Relaxed structures: MgSe

In MgSe, every Mg atom was replaced by Be, Co or Sr. Each began in the structure of MgSe, and the atoms and the lattice relaxed within its symmetry.

MgSe (P63/mmc), relaxed in r2SCAN+rVV10 (VASP):
{"group": "P6_3/mmc", "cell": {"a": 3.83, "c": 6.39}, "sites": [["Mg", "2a", 0, 0, 0], ["Se", "2c", "1/3", "2/3", 0.25]]}

MgSe (P63/mmc), relaxed in PBE0 (VASP):
{"group": "P6_3/mmc", "cell": {"a": 3.836, "c": 6.396}, "sites": [["Mg", "2a", 0, 0, 0], ["Se", "2c", "1/3", "2/3", 0.25]]}

BeSe (P63/mmc), unstable to distortion according to a learned potential, relaxed in r2SCAN (VASP):
{"group": "P6_3/mmc", "cell": {"a": 3.514, "c": 5.548}, "sites": [["Be", "2a", 0, 0, 0], ["Se", "2c", "1/3", "2/3", 0.25]]}

BeSe (P63/mmc), unstable to distortion according to a learned potential, relaxed in PBEsol (Quantum ESPRESSO):
{"group": "P6_3/mmc", "cell": {"a": 3.482, "c": 5.497}, "sites": [["Be", "2a", 0, 0, 0], ["Se", "2c", "1/3", "2/3", 0.25]]}

BeSe (P63/mmc), unstable to distortion according to a learned potential, relaxed in r2SCAN+rVV10 (VASP):
{"group": "P6_3/mmc", "cell": {"a": 3.507, "c": 5.54}, "sites": [["Be", "2a", 0, 0, 0], ["Se", "2c", "1/3", "2/3", 0.25]]}

CoSe (P63/mmc), relaxed in r2SCAN (VASP):
{"group": "P6_3/mmc", "cell": {"a": 3.526, "c": 5.344}, "sites": [["Co", "2a", 0, 0, 0], ["Se", "2c", "1/3", "2/3", 0.25]]}

CoSe (P63/mmc), relaxed in LDA (VASP):
{"group": "P6_3/mmc", "cell": {"a": 3.53, "c": 5.051}, "sites": [["Co", "2a", 0, 0, 0], ["Se", "2c", "1/3", "2/3", 0.25]]}

CoSe (P63/mmc), relaxed in r2SCAN+rVV10 (VASP):
{"group": "P6_3/mmc", "cell": {"a": 3.518, "c": 5.325}, "sites": [["Co", "2a", 0, 0, 0], ["Se", "2c", "1/3", "2/3", 0.25]]}

CoSe (P63/mmc), relaxed in HSE06 (VASP):
{"group": "P6_3/mmc", "cell": {"a": 3.483, "c": 5.438}, "sites": [["Co", "2a", 0, 0, 0], ["Se", "2c", "1/3", "2/3", 0.25]]}

SrSe (P63/mmc), relaxed in LDA (VASP):
{"group": "P6_3/mmc", "cell": {"a": 4.257, "c": 7.469}, "sites": [["Se", "2c", "1/3", "2/3", 0.25], ["Sr", "2a", 0, 0, 0]]}

SrSe (P63/mmc), relaxed in r2SCAN+rVV10 (VASP):
{"group": "P6_3/mmc", "cell": {"a": 4.335, "c": 7.598}, "sites": [["Se", "2c", "1/3", "2/3", 0.25], ["Sr", "2a", 0, 0, 0]]}

SrSe (P63/mmc), relaxed in PBE0 (VASP):
{"group": "P6_3/mmc", "cell": {"a": 4.349, "c": 7.614}, "sites": [["Se", "2c", "1/3", "2/3", 0.25], ["Sr", "2a", 0, 0, 0]]}

SrSe (P63/mmc), relaxed in HSE06 (VASP):
{"group": "P6_3/mmc", "cell": {"a": 4.35, "c": 7.617}, "sites": [["Se", "2c", "1/3", "2/3", 0.25], ["Sr", "2a", 0, 0, 0]]}
